Relaxed structures: VPt8

Films of VPt8 with (110) faces were cut to different thicknesses. Each has the bulk's composition, and bare surfaces. The in-plane lattice was held at the bulk's, and all atoms relaxed.

The (110) surface of VPt8 (I4/mmm), 5.9 Å film, relaxed in r2SCAN:
9
Lattice="3.8781 0 0 -1.939 5.8935 0 0 0 16.8465" pbc="T T F"
Pt 0 0 6.528
Pt 1.939 1.929 6.582
Pt 0 3.965 6.582
V 1.939 0 8.423
Pt 0 1.881 8.423
Pt 1.939 4.013 8.423
Pt 0 0 10.318
Pt 1.939 1.929 10.264
Pt 0 3.965 10.264

The (110) surface of VPt8 (I4/mmm), 5.9 Å film, relaxed in PBEsol:
9
Lattice="3.8608 0 0 -1.9304 5.8579 0 0 0 16.8465" pbc="T T F"
Pt 0 0 6.545
Pt 1.93 1.922 6.588
Pt 0 3.936 6.588
V 1.93 0 8.423
Pt 0 1.877 8.423
Pt 1.93 3.981 8.423
Pt 0 0 10.301
Pt 1.93 1.922 10.258
Pt 0 3.936 10.258

The (110) surface of VPt8 (I4/mmm), 11.7 Å film, relaxed in r2SCAN:
18
Lattice="3.8781 0 0 -1.939 5.8935 0 0 0 22.7043" pbc="T T F"
Pt 0 0 6.51
Pt 1.939 1.939 6.564
Pt 0 3.955 6.564
V 1.939 0 8.291
Pt 0 1.889 8.422
Pt 1.939 4.004 8.422
Pt 0 0 10.308
Pt 1.939 1.927 10.341
Pt 0 3.966 10.341
Pt 1.939 0 12.396
Pt 0 1.927 12.363
Pt 1.939 3.966 12.363
Pt 1.939 1.889 14.282
Pt 0 4.004 14.282
V 0 0 14.413
Pt 0 1.939 16.14
Pt 1.939 3.955 16.14
Pt 1.939 0 16.194

The (110) surface of VPt8 (I4/mmm), 11.7 Å film, relaxed in PBEsol:
18
Lattice="3.8608 0 0 -1.9304 5.8579 0 0 0 22.7043" pbc="T T F"
Pt 0 0 6.549
Pt 1.93 1.93 6.589
Pt 0 3.928 6.589
V 1.93 0 8.326
Pt 0 1.884 8.438
Pt 1.93 3.973 8.438
Pt 0 0 10.317
Pt 1.93 1.918 10.348
Pt 0 3.94 10.348
Pt 1.93 0 12.388
Pt 0 1.918 12.356
Pt 1.93 3.94 12.356
Pt 1.93 1.884 14.266
Pt 0 3.973 14.266
V 0 0 14.378
Pt 0 1.93 16.115
Pt 1.93 3.928 16.115
Pt 1.93 0 16.155

The (110) surface of VPt8 (I4/mmm), 17.6 Å film, relaxed in r2SCAN:
27
Lattice="3.8781 0 0 -1.939 5.8935 0 0 0 28.5621" pbc="T T F"
Pt 0 0 6.488
Pt 1.939 1.942 6.55
Pt 0 3.951 6.55
V 1.939 0 8.262
Pt 0 1.885 8.409
Pt 1.939 4.008 8.409
Pt 0 0 10.297
Pt 1.939 1.927 10.325
Pt 0 3.967 10.325
Pt 0 1.932 12.347
Pt 1.939 3.961 12.347
Pt 1.939 0 12.394
V 0 0 14.281
Pt 1.939 1.896 14.281
Pt 0 3.997 14.281
Pt 1.939 0 16.168
Pt 0 1.932 16.216
Pt 1.939 3.961 16.216
Pt 1.939 1.927 18.237
Pt 0 3.967 18.237
Pt 0 0 18.265
Pt 0 1.885 20.153
Pt 1.939 4.008 20.153
V 1.939 0 20.3
Pt 1.939 1.942 22.012
Pt 0 3.951 22.012
Pt 0 0 22.074

The (110) surface of VPt8 (I4/mmm), 17.6 Å film, relaxed in PBEsol:
27
Lattice="3.8608 0 0 -1.9304 5.8579 0 0 0 28.5621" pbc="T T F"
Pt 0 0 6.547
Pt 1.93 1.933 6.592
Pt 0 3.924 6.592
V 1.93 0 8.318
Pt 0 1.882 8.442
Pt 1.93 3.976 8.442
Pt 0 0 10.322
Pt 1.93 1.917 10.35
Pt 0 3.94 10.35
Pt 1.93 0 12.401
Pt 0 1.922 12.357
Pt 1.93 3.936 12.357
V 0 0 14.281
Pt 1.93 1.888 14.281
Pt 0 3.97 14.281
Pt 1.93 0 16.162
Pt 0 1.922 16.205
Pt 1.93 3.936 16.205
Pt 0 0 18.24
Pt 1.93 1.917 18.212
Pt 0 3.94 18.212
Pt 0 1.882 20.12
Pt 1.93 3.976 20.12
V 1.93 0 20.245
Pt 0 0 22.015
Pt 1.93 1.933 21.97
Pt 0 3.924 21.97
